Crystal record: CrIr5 (Cmmm)

This crystal was derived from CrRh5 (Cmmm) by replacing Rh by Cu, then replacing Cu by Ir.

We optimised the atoms and lattice with plane-wave r2SCAN in our DFT code, keeping the symmetry. For comparison we relaxed it with the hybrid HSE06 (our DFT code), PBEsol (our DFT code) and the machine-learned potential MACE-MPA-0.

Computing times, on virtual CPUs of a shared AMD EPYC server
Method | k-points | One run
r2SCAN (our DFT code) | 11×11×10 | 88 s on 2 CPUs
PBEsol (our DFT code) | 11×11×10 | 2.3 min on 1 CPU
r2SCAN+rVV10 (our DFT code) | 11×11×10 | 52 s on 2 CPUs
HSEsol (our DFT code) | 9×9×8 | 48 s on 12 CPUs
HSE06 (our DFT code) | 9×9×8 | 40 s on 16 CPUs
MACE-MPA-0 | n/a | under 1 s on 1 CPU
PBEsol+DMFT (w2dynamics) | 10×10×10 | not given
One run is the wall time to compute the 6-atom cell from scratch, at fixed geometry with those k-points, plus any analysis of its bands, orbitals and charges, which differs between methods. DMFT's k-points and times are for primitive cells, which can have fewer atoms, and one run covers its bands and all the iterations of its loop.

r2SCAN tends to overstate a metal's moments. HSE06 tends to make a metal's bands too wide and its moments too large, so a GGA is often nearer to measurement. The density of states is a broadened average over interpolated bands, and can be 20% or more from the value at the Fermi level itself. Bulk CrIr5 was computed with parallel spins. At its relaxed geometry under PBEsol, the lower of two antiparallel starts ends within 15 meV per magnetic atom, so the true order is left open. That test may not hold for r2SCAN, which finds much larger moments.

{"space_group": "Cmmm (No. 65)", "abc_angstrom": [3.815, 11.468, 3.82], "angles": [90, 90, 90], "sites": [["Cr", "2a", 0, 0, 0], ["Ir", "2c", 0, 0.5, 0.5], ["Ir", "4i", 0, 0.3367, 0], ["Ir", "4j", 0, 0.1656, 0.5]]}

Property | r2SCAN | HSE06 | PBEsol | MACE-MPA-0
Formation energy (eV/atom) | −0.151 | −0.122 | −0.139 | −0.133
Spin moment per atom (μB) | 0.19 | 0.18 | 0.13 | n/a
Volume per atom (Å³) | 13.93 | 13.87 | 13.63 | 14.15
Bulk modulus (GPa) | n/a | n/a | 362 | 378
Density of states at E_F (states/eV per atom) | 0.73 | 0.57 | 0.78 | n/a
Shear modulus (GPa) | n/a | n/a | 238 | 220
Debye temperature from elasticity (K) | n/a | n/a | 469 | 455

It has no band gap in r2SCAN, and the states at the Fermi level are mainly Ir d. It has none in HSEsol or HSE06 either. In Quantum ESPRESSO, PBEsol converged to another spin state. Dynamical mean-field theory (PBEsol+DMFT in w2dynamics; U = 4.5 eV and J = 0.7 eV on Cr d) describes the paramagnet at 600 K. Such results depend on U and J. The paramagnet is a Fermi liquid. It has a mass enhancement of 1.3 and unscreened d moments of up to 0.8 μB.

At 0 K, r2SCAN finds no imaginary vibration at the zone centre.